Relaxed structures: K2AgVSe4

Biaxial strain was applied to K2AgVSe4 in the (001) plane. Positive strain is tensile. The atoms and the rest of the lattice relaxed, so that the only stress is the imposed one.

K2AgVSe4 (Fddd), relaxed in PBEsol (VASP):
{"group": "Fddd", "origin": 2, "cell": {"a": 5.876, "b": 13.183, "c": 22.891}, "sites": [["Ag", "8a", 0.125, 0.125, 0.125], ["K", "16g", 0.125, 0.125, 0.4425], ["Se", "32h", 0.0865, 0.2705, 0.9346], ["V", "8b", 0.125, 0.125, 0.625]]}

K2AgVSe4 (Fddd), -1% biaxial strain in the (001) plane, relaxed in PBEsol (VASP):
{"group": "Fddd", "origin": 2, "cell": {"a": 5.817, "b": 13.052, "c": 23.056}, "sites": [["Ag", "8a", 0.125, 0.125, 0.125], ["K", "16g", 0.125, 0.125, 0.443], ["Se", "32h", 0.0872, 0.2696, 0.9346], ["V", "8b", 0.125, 0.125, 0.625]]}

K2AgVSe4 (Fddd), -2% biaxial strain in the (001) plane, relaxed in PBEsol (VASP):
{"group": "Fddd", "origin": 2, "cell": {"a": 5.758, "b": 12.92, "c": 23.223}, "sites": [["Ag", "8a", 0.125, 0.125, 0.125], ["K", "16g", 0.125, 0.125, 0.4435], ["Se", "32h", 0.088, 0.2687, 0.9345], ["V", "8b", 0.125, 0.125, 0.625]]}

K2AgVSe4 (Fddd), -3% biaxial strain in the (001) plane, relaxed in PBEsol (VASP):
{"group": "Fddd", "origin": 2, "cell": {"a": 5.7, "b": 12.788, "c": 23.401}, "sites": [["Ag", "8a", 0.125, 0.125, 0.125], ["K", "16g", 0.125, 0.125, 0.444], ["Se", "32h", 0.0888, 0.2678, 0.9345], ["V", "8b", 0.125, 0.125, 0.625]]}

K2AgVSe4 (Fddd), -3% biaxial strain in the (001) plane, other dimensions held, relaxed in PBEsol (VASP):
{"group": "Fddd", "origin": 2, "cell": {"a": 5.7, "b": 12.788, "c": 22.896}, "sites": [["Ag", "8a", 0.125, 0.125, 0.125], ["K", "16g", 0.125, 0.125, 0.443], ["Se", "32h", 0.0888, 0.2675, 0.9355], ["V", "8b", 0.125, 0.125, 0.625]]}
